Relaxed structures: SiWO5

In SiWO5 at 3 GPa, every Si atom was replaced by V or Mo. Each began in the structure of SiWO5, and the atoms and the lattice relaxed at 3 GPa within its symmetry.

MoWO5 (I4mm), at 3 GPa, relaxed in PBE (VASP):
{"group": "I4mm", "cell": {"a": 5.255, "c": 8.917}, "sites": [["Mo", "2a", 0, 0, 0.7912], ["O", "2a", 0, 0, 0.9991], ["O", "8c", 0.2486, 0.2486, 0.2513], ["W", "2a", 0, 0, 0.2047]]}
